Relaxed structures: In

The amount of Ga in In was varied, by putting it in place of one In atom in cells of 27, 16 and 8 atoms. In each cell the atoms and the lattice relaxed.

Ga substituting for In in In (I4/mmm), 3.7% Ga, relaxed in PBE (Quantum ESPRESSO):
{"group": "I4/mmm", "cell": {"a": 10.334, "c": 13.712}, "sites": [["Ga", "2a", 0, 0, 0], ["In", "4e", 0, 0, 0.3345], ["In", "8h", 0.1673, 0.1673, 0.5], ["In", "8i", 0, 0.3308, 0], ["In", "16m", 0.1643, 0.1643, 0.1648], ["In", "16n", 0, 0.3331, 0.3332]]}

Ga substituting for In in In (I4/mmm), 6.25% Ga, relaxed in PBE (Quantum ESPRESSO):
{"group": "I4/mmm", "cell": {"a": 9.81, "c": 8.901}, "sites": [["Ga", "2a", 0, 0, 0], ["In", "2b", 0, 0, 0.5], ["In", "4c", 0, 0.5, 0], ["In", "8h", 0.2458, 0.2458, 0.5], ["In", "16n", 0, 0.2458, 0.2408]]}

Ga substituting for In in In (I4/mmm), 12.5% Ga, relaxed in PBE (Quantum ESPRESSO):
{"group": "I4/mmm", "cell": {"a": 6.797, "c": 9.138}, "sites": [["Ga", "2a", 0, 0, 0], ["In", "2b", 0, 0, 0.5], ["In", "4c", 0, 0.5, 0], ["In", "8f", 0.25, 0.25, 0.25]]}
